Relaxed structures: Pt3Bi2Se2

In Pt3Bi2Se2, one Se atom in 8 was replaced by P, Br or Te. All runs used one cell of 28 atoms, in which the atoms and the lattice relaxed.

Pt3Bi2Se2 (I213), relaxed in HSE06:
{"group": "I2_13", "cell": {"a": 8.569}, "sites": [["Bi", "8a", 0.0154, 0.0154, 0.0154], ["Pt", "12b", 0, 0.25, 0.2937], ["Se", "8a", 0.2179, 0.2821, 0.7179]]}

Pt3Bi2Se2 (I213), relaxed in HISS:
{"group": "I2_13", "cell": {"a": 8.543}, "sites": [["Bi", "8a", 0.015, 0.015, 0.015], ["Pt", "12b", 0, 0.25, 0.2941], ["Se", "8a", 0.2182, 0.2818, 0.7182]]}

P substituting for Se in Pt3Bi2Se2 (I213), 1 in 8, relaxed in r2SCAN:
{"group": "R3", "cell": {"a": 12.167, "c": 14.878}, "sites": [["Bi", "3a", 0, 0, 0.2276], ["Bi", "3a", 0, 0, 0.7794], ["Bi", "9b", 0.0044, 0.5125, 0.7511], ["Bi", "9b", 0.015, 0.5289, 0.2571], ["P", "3a", 0, 0, 0.9642], ["Pt", "9b", 0.1103, 0.6705, 0.9339], ["Pt", "9b", 0.117, 0.6881, 0.4288], ["Pt", "9b", 0.17, 0.0597, 0.0568], ["Pt", "9b", 0.1897, 0.0695, 0.5691], ["Se", "3a", 0, 0, 0.477], ["Se", "9b", 0.0089, 0.4826, 0.5066], ["Se", "9b", 0.0238, 0.4693, 0.0139]]}

P substituting for Se in Pt3Bi2Se2 (I213), 1 in 8, relaxed in PBEsol:
{"group": "R3", "cell": {"a": 12.066, "c": 14.633}, "sites": [["Bi", "3a", 0, 0, 0.2301], ["Bi", "3a", 0, 0, 0.7656], ["Bi", "9b", 0.0098, 0.5224, 0.7546], ["Bi", "9b", 0.0129, 0.5237, 0.2554], ["P", "3a", 0, 0, 0.9557], ["Pt", "9b", 0.0012, 0.7733, 0.2684], ["Pt", "9b", 0.1174, 0.6913, 0.4242], ["Pt", "9b", 0.165, 0.0583, 0.0563], ["Pt", "9b", 0.1922, 0.0738, 0.5744], ["Se", "3a", 0, 0, 0.482], ["Se", "9b", 0.0078, 0.4859, 0.5053], ["Se", "9b", 0.031, 0.4646, 0.017]]}

P substituting for Se in Pt3Bi2Se2 (I213), 1 in 8, relaxed in HSE06:
{"group": "R3", "cell": {"a": 12.098, "c": 14.818}, "sites": [["Bi", "3a", 0, 0, 0.2292], ["Bi", "3a", 0, 0, 0.7796], ["Bi", "9b", 0.0065, 0.5152, 0.7512], ["Bi", "9b", 0.0144, 0.5264, 0.256], ["P", "3a", 0, 0, 0.9652], ["Pt", "9b", 0.1096, 0.6713, 0.932], ["Pt", "9b", 0.1144, 0.6855, 0.429], ["Pt", "9b", 0.1717, 0.0638, 0.0582], ["Pt", "9b", 0.1878, 0.0706, 0.5695], ["Se", "3a", 0, 0, 0.4747], ["Se", "9b", 0.0108, 0.4804, 0.5077], ["Se", "9b", 0.023, 0.4709, 0.0135]]}

P substituting for Se in Pt3Bi2Se2 (I213), 1 in 8, relaxed in HISS:
{"group": "R3", "cell": {"a": 12.052, "c": 14.812}, "sites": [["Bi", "3a", 0, 0, 0.2292], ["Bi", "3a", 0, 0, 0.7833], ["Bi", "9b", 0.0056, 0.513, 0.7501], ["Bi", "9b", 0.0149, 0.5276, 0.2561], ["P", "3a", 0, 0, 0.9674], ["Pt", "9b", 0.1104, 0.6721, 0.9318], ["Pt", "9b", 0.1141, 0.6847, 0.4298], ["Pt", "9b", 0.1735, 0.0654, 0.0586], ["Pt", "9b", 0.1869, 0.0697, 0.5683], ["Se", "3a", 0, 0, 0.4731], ["Se", "9b", 0.0115, 0.4798, 0.5083], ["Se", "9b", 0.0212, 0.4715, 0.0128]]}

Br substituting for Se in Pt3Bi2Se2 (I213), 1 in 8, relaxed in r2SCAN:
{"group": "R3", "cell": {"a": 12.17, "c": 15.024}, "sites": [["Bi", "3a", 0, 0, 0.2333], ["Bi", "3a", 0, 0, 0.7243], ["Bi", "9b", 0.011, 0.5226, 0.7557], ["Bi", "9b", 0.0155, 0.5283, 0.2567], ["Br", "3a", 0, 0, 0.9567], ["Pt", "9b", 0.112, 0.6784, 0.9356], ["Pt", "9b", 0.1172, 0.6879, 0.4319], ["Pt", "9b", 0.1792, 0.0688, 0.07], ["Pt", "9b", 0.186, 0.07, 0.5678], ["Se", "3a", 0, 0, 0.4712], ["Se", "9b", 0.0166, 0.4835, 0.5085], ["Se", "9b", 0.0228, 0.4739, 0.012]]}

Br substituting for Se in Pt3Bi2Se2 (I213), 1 in 8, relaxed in PBEsol:
{"group": "R3", "cell": {"a": 12.03, "c": 14.88}, "sites": [["Bi", "3a", 0, 0, 0.2372], ["Bi", "3a", 0, 0, 0.7216], ["Bi", "9b", 0.0123, 0.5258, 0.2575], ["Bi", "9b", 0.0127, 0.525, 0.7558], ["Br", "3a", 0, 0, 0.943], ["Pt", "9b", 0.1058, 0.67, 0.9376], ["Pt", "9b", 0.1178, 0.6929, 0.4278], ["Pt", "9b", 0.1672, 0.0658, 0.0687], ["Pt", "9b", 0.1915, 0.0731, 0.5713], ["Se", "3a", 0, 0, 0.4772], ["Se", "9b", 0.0108, 0.4874, 0.506], ["Se", "9b", 0.0285, 0.4657, 0.0156]]}

Br substituting for Se in Pt3Bi2Se2 (I213), 1 in 8, relaxed in HSE06:
{"group": "R3", "cell": {"a": 12.141, "c": 14.92}, "sites": [["Bi", "3a", 0, 0, 0.2351], ["Bi", "3a", 0, 0, 0.7254], ["Bi", "9b", 0.0107, 0.5228, 0.7561], ["Bi", "9b", 0.0158, 0.5274, 0.2562], ["Br", "3a", 0, 0, 0.9602], ["Pt", "9b", 0.1114, 0.6787, 0.9335], ["Pt", "9b", 0.1146, 0.6853, 0.4314], ["Pt", "9b", 0.1799, 0.0695, 0.0707], ["Pt", "9b", 0.1837, 0.0704, 0.5683], ["Se", "3a", 0, 0, 0.4694], ["Se", "9b", 0.0178, 0.4817, 0.509], ["Se", "9b", 0.022, 0.4754, 0.0115]]}

Br substituting for Se in Pt3Bi2Se2 (I213), 1 in 8, relaxed in HISS:
{"group": "R3", "cell": {"a": 12.123, "c": 14.84}, "sites": [["Bi", "3a", 0, 0, 0.236], ["Bi", "3a", 0, 0, 0.7264], ["Bi", "9b", 0.0103, 0.5222, 0.7562], ["Bi", "9b", 0.016, 0.5271, 0.2559], ["Br", "3a", 0, 0, 0.963], ["Pt", "9b", 0.1123, 0.6804, 0.9328], ["Pt", "9b", 0.1139, 0.6835, 0.4318], ["Pt", "9b", 0.1815, 0.0695, 0.0711], ["Pt", "9b", 0.1822, 0.0697, 0.5675], ["Se", "3a", 0, 0, 0.4679], ["Se", "9b", 0.019, 0.4804, 0.5095], ["Se", "9b", 0.0207, 0.4772, 0.0107]]}

Te substituting for Se in Pt3Bi2Se2 (I213), 1 in 8, relaxed in r2SCAN:
{"group": "R3", "cell": {"a": 12.214, "c": 14.936}, "sites": [["Bi", "3a", 0, 0, 0.2361], ["Bi", "3a", 0, 0, 0.7276], ["Bi", "9b", 0.0169, 0.5239, 0.2524], ["Bi", "9b", 0.019, 0.523, 0.7546], ["Pt", "9b", 0.1152, 0.6792, 0.4341], ["Pt", "9b", 0.1214, 0.6931, 0.9303], ["Pt", "9b", 0.183, 0.0746, 0.5636], ["Pt", "9b", 0.2027, 0.0868, 0.0732], ["Se", "3a", 0, 0, 0.4639], ["Se", "9b", 0.0211, 0.4886, 0.007], ["Se", "9b", 0.038, 0.481, 0.5167], ["Te", "3a", 0, 0, 0.9764]]}

Te substituting for Se in Pt3Bi2Se2 (I213), 1 in 8, relaxed in PBEsol:
{"group": "R3", "cell": {"a": 12.084, "c": 14.771}, "sites": [["Bi", "3a", 0, 0, 0.2306], ["Bi", "3a", 0, 0, 0.7286], ["Bi", "9b", 0.0162, 0.5275, 0.2544], ["Bi", "9b", 0.0163, 0.5217, 0.7553], ["Pt", "9b", 0.1098, 0.6725, 0.4352], ["Pt", "9b", 0.1188, 0.6937, 0.9265], ["Pt", "9b", 0.1731, 0.0674, 0.5617], ["Pt", "9b", 0.2042, 0.0862, 0.0777], ["Se", "3a", 0, 0, 0.452], ["Se", "9b", 0.0149, 0.4882, 0.0052], ["Se", "9b", 0.0423, 0.4753, 0.5205], ["Te", "3a", 0, 0, 0.9792]]}

Te substituting for Se in Pt3Bi2Se2 (I213), 1 in 8, relaxed in HSE06:
{"group": "R3", "cell": {"a": 12.165, "c": 14.85}, "sites": [["Bi", "3a", 0, 0, 0.2339], ["Bi", "3a", 0, 0, 0.7301], ["Bi", "9b", 0.0155, 0.5231, 0.253], ["Bi", "9b", 0.0166, 0.5218, 0.7548], ["Pt", "9b", 0.1134, 0.6789, 0.4328], ["Pt", "9b", 0.1177, 0.6903, 0.9295], ["Pt", "9b", 0.1809, 0.0731, 0.5651], ["Pt", "9b", 0.1997, 0.0837, 0.074], ["Se", "3a", 0, 0, 0.4636], ["Se", "9b", 0.021, 0.4866, 0.0072], ["Se", "9b", 0.0367, 0.4813, 0.5164], ["Te", "3a", 0, 0, 0.974]]}

Te substituting for Se in Pt3Bi2Se2 (I213), 1 in 8, relaxed in HISS:
{"group": "R3", "cell": {"a": 12.129, "c": 14.815}, "sites": [["Bi", "3a", 0, 0, 0.2345], ["Bi", "3a", 0, 0, 0.7305], ["Bi", "9b", 0.015, 0.522, 0.2529], ["Bi", "9b", 0.016, 0.5214, 0.7548], ["Pt", "9b", 0.114, 0.6799, 0.4326], ["Pt", "9b", 0.1173, 0.6894, 0.9303], ["Pt", "9b", 0.1818, 0.0734, 0.5655], ["Pt", "9b", 0.1983, 0.0821, 0.0732], ["Se", "3a", 0, 0, 0.4652], ["Se", "9b", 0.0216, 0.4858, 0.0076], ["Se", "9b", 0.0349, 0.482, 0.5156], ["Te", "3a", 0, 0, 0.9724]]}
